Relaxed structures: K2AuBr4

In K2AuBr4, a fraction x of the Br atoms was replaced by Cl. Every composition used one cell of 7 atoms with 4 of these sites, and the atoms and the lattice relaxed.

K2AuBr4 (P4/mmm), relaxed in r2SCAN+SOC (our DFT code):
{"group": "P4/mmm", "cell": {"a": 7.492, "c": 4.275}, "sites": [["Au", "1a", 0, 0, 0], ["Br", "4j", 0.243, 0.243, 0], ["K", "2e", 0, 0.5, 0.5]]}

K2AuBr4 (P4/mmm), relaxed in MS-PBEl (VASP):
{"group": "P4/mmm", "cell": {"a": 7.689, "c": 4.504}, "sites": [["Au", "1a", 0, 0, 0], ["Br", "4j", 0.2369, 0.2369, 0], ["K", "2e", 0, 0.5, 0.5]]}

K2AuBr4 (P4/mmm), relaxed in HSEsol (our DFT code):
{"group": "P4/mmm", "cell": {"a": 7.385, "c": 4.27}, "sites": [["Au", "1a", 0, 0, 0], ["Br", "4j", 0.2436, 0.2436, 0], ["K", "2e", 0, 0.5, 0.5]]}

K2AuBr4 (P4/mmm), relaxed in optB88-vdW (CP2K):
{"group": "P4/mmm", "cell": {"a": 7.454, "c": 4.208}, "sites": [["Au", "1a", 0, 0, 0], ["Br", "4j", 0.2482, 0.2482, 0], ["K", "2e", 0, 0.5, 0.5]]}

K2AuBr3Cl (Amm2), relaxed in r2SCAN+SOC (our DFT code):
{"group": "Amm2", "cell": {"a": 4.215, "b": 10.246, "c": 10.695}, "sites": [["Au", "2a", 0, 0, 0.0001], ["Br", "2a", 0, 0, 0.7618], ["Br", "4d", 0, 0.2485, 0.5018], ["Cl", "2a", 0, 0, 0.2302], ["K", "4e", 0.5, 0.2386, 0.2521]]}

K2AuBr3Cl (Amm2), relaxed in HSEsol (our DFT code):
{"group": "Amm2", "cell": {"a": 4.21, "b": 10.11, "c": 10.541}, "sites": [["Au", "2a", 0, 0, 0.9999], ["Br", "2a", 0, 0, 0.7611], ["Br", "4d", 0, 0.248, 0.5019], ["Cl", "2a", 0, 0, 0.2305], ["K", "4e", 0.5, 0.2385, 0.2523]]}

K2AuBr2Cl2 (Cmmm), relaxed in PBEsol (our DFT code):
{"group": "Cmmm", "cell": {"a": 9.758, "b": 10.587, "c": 4.169}, "sites": [["Au", "2a", 0, 0, 0], ["Br", "4g", 0.2375, 0.5, 0], ["Cl", "4i", 0, 0.2277, 0], ["K", "4f", 0.25, 0.25, 0.5]]}

K2AuBr2Cl2 (Cmmm), relaxed in r2SCAN+SOC (our DFT code):
{"group": "Cmmm", "cell": {"a": 9.861, "b": 10.775, "c": 4.166}, "sites": [["Au", "2a", 0, 0, 0], ["Br", "4g", 0.2378, 0.5, 0], ["Cl", "4i", 0, 0.2252, 0], ["K", "4f", 0.25, 0.25, 0.5]]}

K2AuBr2Cl2 (Cmmm), relaxed in MS-PBEl (VASP):
{"group": "Cmmm", "cell": {"a": 10.21, "b": 11.011, "c": 4.384}, "sites": [["Au", "2a", 0, 0, 0], ["Br", "4g", 0.2465, 0.5, 0], ["Cl", "4i", 0, 0.2205, 0], ["K", "4f", 0.25, 0.25, 0.5]]}

K2AuBr2Cl2 (Cmmm), relaxed in HSE06 (our DFT code):
{"group": "Cmmm", "cell": {"a": 9.954, "b": 10.835, "c": 4.263}, "sites": [["Au", "2a", 0, 0, 0], ["Br", "4g", 0.2406, 0.5, 0], ["Cl", "4i", 0, 0.2233, 0], ["K", "4f", 0.25, 0.25, 0.5]]}

K2AuBr2Cl2 (Cmmm), relaxed in HSEsol (our DFT code):
{"group": "Cmmm", "cell": {"a": 9.728, "b": 10.618, "c": 4.165}, "sites": [["Au", "2a", 0, 0, 0], ["Br", "4g", 0.2371, 0.5, 0], ["Cl", "4i", 0, 0.2255, 0], ["K", "4f", 0.25, 0.25, 0.5]]}

K2AuBr2Cl2 (Cmmm), relaxed in optB88-vdW (CP2K):
{"group": "Cmmm", "cell": {"a": 9.682, "b": 10.799, "c": 4.11}, "sites": [["Au", "2a", 0, 0, 0], ["Br", "4g", 0.2288, 0.5, 0], ["Cl", "4i", 0, 0.228, 0], ["K", "4f", 0.25, 0.25, 0.5]]}

K2AuBrCl3 (Amm2), relaxed in PBEsol (our DFT code):
{"group": "Amm2", "cell": {"a": 4.111, "b": 10.282, "c": 9.887}, "sites": [["Au", "2a", 0, 0, 0.0004], ["Br", "2a", 0, 0, 0.2569], ["Cl", "2a", 0, 0, 0.7532], ["Cl", "4d", 0, 0.2347, 0.9982], ["K", "4e", 0.5, 0.2392, 0.7465]]}

K2AuBrCl3 (Amm2), relaxed in r2SCAN+SOC (our DFT code):
{"group": "Amm2", "cell": {"a": 4.106, "b": 10.447, "c": 10.004}, "sites": [["Au", "2a", 0, 0, 0.0004], ["Br", "2a", 0, 0, 0.256], ["Cl", "2a", 0, 0, 0.7538], ["Cl", "4d", 0, 0.2325, 0.9983], ["K", "4e", 0.5, 0.239, 0.7466]]}

K2AuBrCl3 (Amm2), relaxed in HSE06 (our DFT code):
{"group": "Amm2", "cell": {"a": 4.202, "b": 10.515, "c": 10.096}, "sites": [["Au", "2a", 0, 0, 0.0007], ["Br", "2a", 0, 0, 0.2534], ["Cl", "2a", 0, 0, 0.7564], ["Cl", "4d", 0, 0.2304, 0.9985], ["K", "4e", 0.5, 0.2386, 0.7462]]}

K2AuBrCl3 (Amm2), relaxed in HSEsol (our DFT code):
{"group": "Amm2", "cell": {"a": 4.102, "b": 10.307, "c": 9.897}, "sites": [["Au", "2a", 0, 0, 0.0006], ["Br", "2a", 0, 0, 0.256], ["Cl", "2a", 0, 0, 0.7541], ["Cl", "4d", 0, 0.2329, 0.9983], ["K", "4e", 0.5, 0.2389, 0.7464]]}

K2AuCl4 (P4/mmm), relaxed in PBEsol (our DFT code):
{"group": "P4/mmm", "cell": {"a": 7.054, "c": 4.062}, "sites": [["Au", "1a", 0, 0, 0], ["Cl", "4j", 0.2422, 0.2422, 0], ["K", "2e", 0, 0.5, 0.5]]}

K2AuCl4 (P4/mmm), relaxed in r2SCAN+SOC (our DFT code):
{"group": "P4/mmm", "cell": {"a": 7.149, "c": 4.052}, "sites": [["Au", "1a", 0, 0, 0], ["Cl", "4j", 0.2408, 0.2408, 0], ["K", "2e", 0, 0.5, 0.5]]}

K2AuCl4 (P4/mmm), relaxed in MS-PBEl (VASP):
{"group": "P4/mmm", "cell": {"a": 7.341, "c": 4.268}, "sites": [["Au", "1a", 0, 0, 0], ["Cl", "4j", 0.2349, 0.2349, 0], ["K", "2e", 0, 0.5, 0.5]]}

K2AuCl4 (P4/mmm), relaxed in HSE06 (our DFT code):
{"group": "P4/mmm", "cell": {"a": 7.208, "c": 4.15}, "sites": [["Au", "1a", 0, 0, 0], ["Cl", "4j", 0.2384, 0.2384, 0], ["K", "2e", 0, 0.5, 0.5]]}

K2AuCl4 (P4/mmm), relaxed in HSEsol (our DFT code):
{"group": "P4/mmm", "cell": {"a": 7.065, "c": 4.053}, "sites": [["Au", "1a", 0, 0, 0], ["Cl", "4j", 0.2409, 0.2409, 0], ["K", "2e", 0, 0.5, 0.5]]}

K2AuCl4 (P4/mmm), relaxed in optB88-vdW (CP2K):
{"group": "P4/mmm", "cell": {"a": 7.093, "c": 4.002}, "sites": [["Au", "1a", 0, 0, 0], ["Cl", "4j", 0.2461, 0.2461, 0], ["K", "2e", 0, 0.5, 0.5]]}
